Relaxed structures: In3Ga5P8

In In3Ga5P8, one P atom in 16 (site 1 of 5) was replaced by Si or Sn. All runs used one cell of 32 atoms, in which the atoms and the lattice relaxed.

In3Ga5P8 (Amm2), relaxed in r2SCAN+SOC:
{"group": "Amm2", "cell": {"a": 3.965, "b": 15.866, "c": 11.29}, "sites": [["Ga", "2a", 0, 0, 0.2499], ["Ga", "4e", 0.5, 0.1224, 0.0067], ["Ga", "4e", 0.5, 0.1236, 0.4932], ["In", "2a", 0, 0, 0.7491], ["In", "4d", 0, 0.2488, 0.7501], ["P", "2b", 0.5, 0, 0.3698], ["P", "2b", 0.5, 0, 0.8866], ["P", "4d", 0, 0.1191, 0.1244], ["P", "4d", 0, 0.1243, 0.6097], ["P", "4e", 0.5, 0.2466, 0.8881]]}

In3Ga5P8 (Amm2), relaxed in HSE06:
{"group": "Amm2", "cell": {"a": 3.97, "b": 15.892, "c": 11.304}, "sites": [["Ga", "2a", 0, 0, 0.2499], ["Ga", "4e", 0.5, 0.1225, 0.0063], ["Ga", "4e", 0.5, 0.1236, 0.4936], ["In", "2a", 0, 0, 0.7491], ["In", "4d", 0, 0.2489, 0.7501], ["P", "2b", 0.5, 0, 0.3701], ["P", "2b", 0.5, 0, 0.8861], ["P", "4d", 0, 0.1193, 0.1244], ["P", "4d", 0, 0.1244, 0.6105], ["P", "4e", 0.5, 0.2468, 0.8875]]}

Si substituting for P (site 1 of 5) in In3Ga5P8 (Amm2), 1 in 16, relaxed in r2SCAN:
32
Lattice="7.8802 0 0 3.9401 -7.9534 -5.6783 -3.9401 7.9674 -5.698" pbc="T T T"
P 3.931 -1.879 -9.976
P 7.889 -1.879 -9.976
P -0.006 1.885 -9.936
P 3.946 1.885 -9.936
Ga 3.95 -0.004 -8.523
Ga 7.87 -0.004 -8.523
P 1.97 -0.004 -7.168
P 5.91 0.005 -7.155
P 9.85 -4.028 -6.959
P -1.97 4.041 -6.971
P 1.97 4.041 -6.968
Si 5.91 -4.031 -6.893
Ga 1.97 -1.958 -5.753
Ga 5.91 -1.936 -5.751
Ga 1.97 1.97 -5.781
Ga 5.91 1.976 -5.798
Ga 5.91 -6.017 -5.576
Ga 9.85 -6.009 -5.593
Ga -1.97 6.022 -5.647
Ga 1.97 6.028 -5.634
P -0.01 1.974 -4.462
P 3.95 1.974 -4.462
P 3.935 -1.957 -4.413
P 7.885 -1.957 -4.413
In 3.941 -3.957 -2.851
In 7.88 -3.957 -2.851
In 0.033 3.968 -2.897
In 3.907 3.968 -2.897
In 0.013 0.025 -2.846
In 3.928 0.025 -2.846
P 1.97 0.002 -1.272
P 5.91 0.01 -1.292

Si substituting for P (site 1 of 5) in In3Ga5P8 (Amm2), 1 in 16, relaxed in PBEsol:
32
Lattice="7.8522 0 0 3.9261 -7.9284 -5.6578 -3.9261 7.9411 -5.6757" pbc="T T T"
P 3.917 -1.875 -9.939
P 7.861 -1.875 -9.939
P -0.007 1.879 -9.898
P 3.933 1.879 -9.898
Ga 3.937 -0.006 -8.489
Ga 7.841 -0.006 -8.489
P 1.963 -0.005 -7.14
P 5.889 0.003 -7.126
Si 5.889 -4.017 -6.866
P 9.815 -4.015 -6.938
P -1.963 4.026 -6.947
P 1.963 4.026 -6.942
Ga 1.963 1.962 -5.759
Ga 5.889 1.967 -5.778
Ga 1.963 -1.954 -5.733
Ga 5.889 -1.928 -5.727
Ga 5.889 -5.999 -5.552
Ga 9.815 -5.986 -5.575
Ga -1.963 6 -5.627
Ga 1.963 6.007 -5.612
P 3.921 -1.95 -4.395
P 7.857 -1.95 -4.395
P -0.011 1.968 -4.444
P 3.937 1.968 -4.444
In 0.034 3.954 -2.887
In 3.892 3.954 -2.887
In 3.927 -3.944 -2.842
In 7.851 -3.944 -2.842
In 0.013 0.025 -2.836
In 3.913 0.025 -2.836
P 1.963 0.004 -1.267
P 5.889 0.011 -1.289

Si substituting for P (site 1 of 5) in In3Ga5P8 (Amm2), 1 in 16, relaxed in r2SCAN+SOC:
32
Lattice="7.8782 0 0 3.9391 -7.9528 -5.6807 -3.9391 7.9635 -5.6957" pbc="T T T"
P 3.931 -1.881 -9.977
P 7.887 -1.881 -9.977
P -0.006 1.883 -9.935
P 3.945 1.883 -9.935
Ga 3.949 -0.007 -8.524
Ga 7.868 -0.007 -8.524
P 1.97 -0.006 -7.168
P 5.909 0.003 -7.155
P 9.848 -4.028 -6.96
P -1.97 4.038 -6.97
P 1.97 4.038 -6.967
Si 5.909 -4.03 -6.894
Ga 1.97 -1.96 -5.753
Ga 5.909 -1.938 -5.751
Ga 1.97 1.968 -5.78
Ga 5.909 1.972 -5.798
Ga 5.909 -6.018 -5.578
Ga 9.848 -6.009 -5.595
Ga -1.97 6.017 -5.645
Ga 1.97 6.023 -5.632
P -0.01 1.973 -4.461
P 3.949 1.973 -4.461
P 3.934 -1.956 -4.413
P 7.883 -1.956 -4.413
In 3.94 -3.957 -2.852
In 7.878 -3.957 -2.852
In 0.033 3.965 -2.897
In 3.906 3.965 -2.897
In 0.013 0.024 -2.846
In 3.926 0.024 -2.846
P 1.97 0.002 -1.271
P 5.909 0.01 -1.292

Si substituting for P (site 1 of 5) in In3Ga5P8 (Amm2), 1 in 16, relaxed in HSE06:
32
Lattice="7.8953 0 0 3.9476 -7.9635 -5.6826 -3.9476 7.9782 -5.7033" pbc="T T T"
P 3.939 -1.884 -9.987
P 7.904 -1.884 -9.987
P -0.007 1.891 -9.945
P 3.954 1.891 -9.945
Ga 3.957 -0.006 -8.531
Ga 7.885 -0.006 -8.531
P 1.974 -0.003 -7.172
P 5.921 0.008 -7.16
P 9.869 -4.028 -6.964
P -1.974 4.043 -6.987
P 1.974 4.042 -6.983
Si 5.921 -4.03 -6.895
Ga 1.974 -1.957 -5.75
Ga 1.974 1.974 -5.783
Ga 5.921 1.98 -5.8
Ga 5.921 -1.93 -5.746
Ga -1.974 6.026 -5.658
Ga 5.921 -6.028 -5.58
Ga 9.869 -6.017 -5.599
Ga 1.974 6.031 -5.644
P -0.01 1.978 -4.459
P 3.957 1.978 -4.459
P 3.943 -1.961 -4.409
P 7.9 -1.961 -4.409
In 3.949 -3.965 -2.852
In 7.894 -3.965 -2.852
In 0.027 3.975 -2.903
In 3.92 3.975 -2.903
In 0.011 0.027 -2.848
In 3.936 0.027 -2.848
P 1.974 0.001 -1.283
P 5.921 0.009 -1.3

Sn substituting for P (site 1 of 5) in In3Ga5P8 (Amm2), 1 in 16, relaxed in r2SCAN:
32
Lattice="7.8995 0 0 3.9497 -8.0036 -5.7104 -3.9497 8.0281 -5.7448" pbc="T T T"
P 3.927 -1.863 -10.078
P 7.922 -1.863 -10.078
P -0.029 1.883 -9.964
P 3.979 1.883 -9.964
Ga 3.966 -0.02 -8.568
Ga 7.884 -0.02 -8.568
P 1.975 -0.005 -7.215
P 5.925 0.018 -7.201
P 9.874 -4.05 -6.993
P -1.975 4.075 -7.037
P 1.975 4.073 -7.023
Sn 5.925 -4.061 -6.907
Ga 5.925 1.996 -5.884
Ga 1.975 -1.957 -5.787
Ga 1.975 1.991 -5.834
Ga 5.925 -1.805 -5.689
Ga -1.975 6.069 -5.733
Ga 1.975 6.072 -5.691
Ga 9.874 -6.064 -5.622
Ga 5.925 -6.186 -5.494
P -0.026 1.973 -4.53
P 3.976 1.973 -4.53
P 3.926 -1.945 -4.407
P 7.923 -1.945 -4.407
In -0.068 4.004 -3.025
In 4.017 4.004 -3.025
In 3.954 -3.982 -2.867
In 7.895 -3.982 -2.867
In 0.018 0.057 -2.856
In 3.932 0.057 -2.856
P 1.975 -0.004 -1.28
P 5.925 0.013 -1.302

Sn substituting for P (site 1 of 5) in In3Ga5P8 (Amm2), 1 in 16, relaxed in PBEsol:
32
Lattice="7.8716 0 0 3.9358 -7.9736 -5.6888 -3.9358 7.9986 -5.7238" pbc="T T T"
P 3.912 -1.856 -10.042
P 7.896 -1.856 -10.042
P -0.032 1.877 -9.925
P 3.968 1.877 -9.925
Ga 3.952 -0.022 -8.534
Ga 7.855 -0.022 -8.534
P 1.968 -0.004 -7.187
P 5.904 0.016 -7.174
P 9.839 -4.034 -6.971
P -1.968 4.061 -7.014
P 1.968 4.057 -6.999
Sn 5.904 -4.045 -6.875
Ga 5.904 1.989 -5.866
Ga 1.968 -1.95 -5.769
Ga 1.968 1.982 -5.813
Ga 5.904 -1.792 -5.661
Ga -1.968 6.047 -5.716
Ga 1.968 6.048 -5.671
Ga 9.839 -6.036 -5.606
Ga 5.904 -6.165 -5.464
P -0.027 1.965 -4.513
P 3.963 1.965 -4.513
P 3.91 -1.938 -4.388
P 7.897 -1.938 -4.388
In -0.066 3.989 -3.013
In 4.001 3.989 -3.013
In 3.941 -3.967 -2.858
In 7.867 -3.967 -2.858
In 0.018 0.059 -2.845
In 3.917 0.059 -2.845
P 1.968 0.002 -1.277
P 5.904 0.012 -1.3

Sn substituting for P (site 1 of 5) in In3Ga5P8 (Amm2), 1 in 16, relaxed in r2SCAN+SOC:
32
Lattice="7.8996 0 0 3.9498 -8.0049 -5.709 -3.9498 8.0269 -5.7399" pbc="T T T"
P 3.927 -1.865 -10.072
P 7.922 -1.865 -10.072
P -0.028 1.883 -9.96
P 3.978 1.883 -9.96
Ga 3.965 -0.021 -8.564
Ga 7.884 -0.021 -8.564
P 1.975 -0.005 -7.21
P 5.925 0.016 -7.198
P 9.875 -4.05 -6.99
P -1.975 4.072 -7.032
P 1.975 4.072 -7.018
Sn 5.925 -4.063 -6.907
Ga 5.925 1.994 -5.88
Ga 1.975 -1.958 -5.783
Ga 1.975 1.99 -5.83
Ga 5.925 -1.81 -5.687
Ga -1.975 6.066 -5.729
Ga 1.975 6.071 -5.687
Ga 9.875 -6.064 -5.622
Ga 5.925 -6.189 -5.495
P -0.026 1.972 -4.525
P 3.976 1.972 -4.525
P 3.926 -1.945 -4.404
P 7.923 -1.945 -4.404
In -0.07 4.003 -3.022
In 4.019 4.003 -3.022
In 3.954 -3.982 -2.866
In 7.895 -3.982 -2.866
In 0.018 0.056 -2.854
In 3.932 0.056 -2.854
P 1.975 -0.006 -1.28
P 5.925 0.013 -1.302

Sn substituting for P (site 1 of 5) in In3Ga5P8 (Amm2), 1 in 16, relaxed in HSE06:
32
Lattice="7.8935 0 0 3.9468 -8.0344 -5.7252 -3.9468 8.0489 -5.7455" pbc="T T T"
P 3.925 -1.877 -10.093
P 7.915 -1.877 -10.093
P -0.027 1.888 -9.977
P 3.974 1.888 -9.977
Ga 3.963 -0.025 -8.581
Ga 7.878 -0.025 -8.581
P 1.973 -0.008 -7.22
P 5.92 0.017 -7.207
P 9.867 -4.061 -7.005
P -1.973 4.076 -7.049
P 1.973 4.078 -7.034
Sn 5.92 -4.071 -6.905
Ga 5.92 1.996 -5.891
Ga 1.973 -1.962 -5.785
Ga 1.973 1.993 -5.84
Ga 5.92 -1.819 -5.694
Ga -1.973 6.074 -5.743
Ga 1.973 6.085 -5.702
Ga 9.867 -6.089 -5.638
Ga 5.92 -6.221 -5.518
P -0.025 1.973 -4.525
P 3.972 1.973 -4.525
P 3.923 -1.952 -4.399
P 7.917 -1.952 -4.399
In -0.07 4.013 -3.045
In 4.017 4.013 -3.045
In 3.952 -3.999 -2.877
In 7.889 -3.999 -2.877
In 0.019 0.051 -2.858
In 3.928 0.051 -2.858
P 1.973 -0.013 -1.285
P 5.92 0.014 -1.308
